Relaxed structures: TmBi2O4Br

Biaxial strain was applied to TmBi2O4Br in the (001) plane. Positive strain is tensile. The atoms and the rest of the lattice relaxed, so that the only stress is the imposed one.

TmBi2O4Br (P4/mmm), spin-polarized, relaxed in PBEsol (VASP):
{"group": "P4/mmm", "cell": {"a": 3.845, "c": 9.103}, "sites": [["Bi", "2h", 0.5, 0.5, 0.2727], ["Br", "1b", 0, 0, 0.5], ["O", "4i", 0, 0.5, 0.1492], ["Tm", "1a", 0, 0, 0]]}

TmBi2O4Br (P4/mmm), spin-polarized, relaxed in PBEsol+U (our DFT code):
{"group": "P4/mmm", "cell": {"a": 3.844, "c": 9.122}, "sites": [["Bi", "2h", 0.5, 0.5, 0.2721], ["Br", "1b", 0, 0, 0.5], ["O", "4i", 0, 0.5, 0.1494], ["Tm", "1a", 0, 0, 0]]}

TmBi2O4Br (P4/mmm), spin-polarized, relaxed in r2SCAN (our DFT code):
{"group": "P4/mmm", "cell": {"a": 3.857, "c": 9.256}, "sites": [["Bi", "2h", 0.5, 0.5, 0.2671], ["Br", "1b", 0, 0, 0.5], ["O", "4i", 0, 0.5, 0.1469], ["Tm", "1a", 0, 0, 0]]}

TmBi2O4Br (P4/mmm), -1.5% biaxial strain in the (001) plane, spin-polarized, relaxed in PBEsol (VASP):
{"group": "P4/mmm", "cell": {"a": 3.788, "c": 9.219}, "sites": [["Bi", "2h", 0.5, 0.5, 0.2728], ["Br", "1b", 0, 0, 0.5], ["O", "4i", 0, 0.5, 0.1485], ["Tm", "1a", 0, 0, 0]]}

TmBi2O4Br (P4/mmm), -1.5% biaxial strain in the (001) plane, spin-polarized, relaxed in PBEsol+U (our DFT code):
{"group": "P4/mmm", "cell": {"a": 3.786, "c": 9.238}, "sites": [["Bi", "2h", 0.5, 0.5, 0.2722], ["Br", "1b", 0, 0, 0.5], ["O", "4i", 0, 0.5, 0.1486], ["Tm", "1a", 0, 0, 0]]}

TmBi2O4Br (P4/mmm), -1.5% biaxial strain in the (001) plane, spin-polarized, relaxed in r2SCAN (our DFT code):
{"group": "P4/mmm", "cell": {"a": 3.799, "c": 9.368}, "sites": [["Bi", "2h", 0.5, 0.5, 0.2672], ["Br", "1b", 0, 0, 0.5], ["O", "4i", 0, 0.5, 0.1462], ["Tm", "1a", 0, 0, 0]]}

TmBi2O4Br (P4/mmm), -0.75% biaxial strain in the (001) plane, spin-polarized, relaxed in PBEsol (VASP):
{"group": "P4/mmm", "cell": {"a": 3.816, "c": 9.159}, "sites": [["Bi", "2h", 0.5, 0.5, 0.2728], ["Br", "1b", 0, 0, 0.5], ["O", "4i", 0, 0.5, 0.1488], ["Tm", "1a", 0, 0, 0]]}

TmBi2O4Br (P4/mmm), -0.75% biaxial strain in the (001) plane, spin-polarized, relaxed in PBEsol+U (our DFT code):
{"group": "P4/mmm", "cell": {"a": 3.815, "c": 9.179}, "sites": [["Bi", "2h", 0.5, 0.5, 0.2722], ["Br", "1b", 0, 0, 0.5], ["O", "4i", 0, 0.5, 0.149], ["Tm", "1a", 0, 0, 0]]}

TmBi2O4Br (P4/mmm), -0.75% biaxial strain in the (001) plane, spin-polarized, relaxed in r2SCAN (our DFT code):
{"group": "P4/mmm", "cell": {"a": 3.828, "c": 9.311}, "sites": [["Bi", "2h", 0.5, 0.5, 0.2672], ["Br", "1b", 0, 0, 0.5], ["O", "4i", 0, 0.5, 0.1465], ["Tm", "1a", 0, 0, 0]]}

TmBi2O4Br (P4/mmm), +0.75% biaxial strain in the (001) plane, spin-polarized, relaxed in PBEsol (VASP):
{"group": "P4/mmm", "cell": {"a": 3.874, "c": 9.046}, "sites": [["Bi", "2h", 0.5, 0.5, 0.2727], ["Br", "1b", 0, 0, 0.5], ["O", "4i", 0, 0.5, 0.1496], ["Tm", "1a", 0, 0, 0]]}

TmBi2O4Br (P4/mmm), +0.75% biaxial strain in the (001) plane, spin-polarized, relaxed in PBEsol+U (our DFT code) (doubtful: the cells may be in different spin or electronic states, so their differences needn't come from the stated change):
{"group": "P4/mmm", "cell": {"a": 3.872, "c": 9.034}, "sites": [["Bi", "2h", 0.5, 0.5, 0.2714], ["Br", "1b", 0, 0, 0.5], ["O", "4i", 0, 0.5, 0.1486], ["Tm", "1a", 0, 0, 0]]}

TmBi2O4Br (P4/mmm), +0.75% biaxial strain in the (001) plane, spin-polarized, relaxed in r2SCAN (our DFT code):
{"group": "P4/mmm", "cell": {"a": 3.885, "c": 9.203}, "sites": [["Bi", "2h", 0.5, 0.5, 0.2669], ["Br", "1b", 0, 0, 0.5], ["O", "4i", 0, 0.5, 0.1472], ["Tm", "1a", 0, 0, 0]]}

TmBi2O4Br (P4/mmm), +1.5% biaxial strain in the (001) plane, spin-polarized, relaxed in PBEsol (VASP):
{"group": "P4/mmm", "cell": {"a": 3.903, "c": 8.992}, "sites": [["Bi", "2h", 0.5, 0.5, 0.2725], ["Br", "1b", 0, 0, 0.5], ["O", "4i", 0, 0.5, 0.15], ["Tm", "1a", 0, 0, 0]]}

TmBi2O4Br (P4/mmm), +1.5% biaxial strain in the (001) plane, spin-polarized, relaxed in PBEsol+U (our DFT code) (doubtful: the cells may be in different spin or electronic states, so their differences needn't come from the stated change):
{"group": "P4/mmm", "cell": {"a": 3.901, "c": 8.982}, "sites": [["Bi", "2h", 0.5, 0.5, 0.2712], ["Br", "1b", 0, 0, 0.5], ["O", "4i", 0, 0.5, 0.1489], ["Tm", "1a", 0, 0, 0]]}

TmBi2O4Br (P4/mmm), +1.5% biaxial strain in the (001) plane, spin-polarized, relaxed in r2SCAN (our DFT code):
{"group": "P4/mmm", "cell": {"a": 3.914, "c": 9.152}, "sites": [["Bi", "2h", 0.5, 0.5, 0.2667], ["Br", "1b", 0, 0, 0.5], ["O", "4i", 0, 0.5, 0.1476], ["Tm", "1a", 0, 0, 0]]}

TmBi2O4Br (P4/mmm), +1.5% biaxial strain in the (001) plane, other dimensions held, spin-polarized, relaxed in PBEsol (VASP):
{"group": "P4/mmm", "cell": {"a": 3.903, "c": 9.102}, "sites": [["Bi", "2h", 0.5, 0.5, 0.2702], ["Br", "1b", 0, 0, 0.5], ["O", "4i", 0, 0.5, 0.1487], ["Tm", "1a", 0, 0, 0]]}

TmBi2O4Br (P4/mmm), +1.5% biaxial strain in the (001) plane, other dimensions held, spin-polarized, relaxed in PBEsol+U (our DFT code) (doubtful: the cells may be in different spin or electronic states, so their differences needn't come from the stated change):
{"group": "P4/mmm", "cell": {"a": 3.901, "c": 9.124}, "sites": [["Bi", "2h", 0.5, 0.5, 0.2682], ["Br", "1b", 0, 0, 0.5], ["O", "4i", 0, 0.5, 0.1472], ["Tm", "1a", 0, 0, 0]]}

TmBi2O4Br (P4/mmm), +1.5% biaxial strain in the (001) plane, other dimensions held, spin-polarized, relaxed in r2SCAN (our DFT code):
{"group": "P4/mmm", "cell": {"a": 3.914, "c": 9.256}, "sites": [["Bi", "2h", 0.5, 0.5, 0.2646], ["Br", "1b", 0, 0, 0.5], ["O", "4i", 0, 0.5, 0.1464], ["Tm", "1a", 0, 0, 0]]}
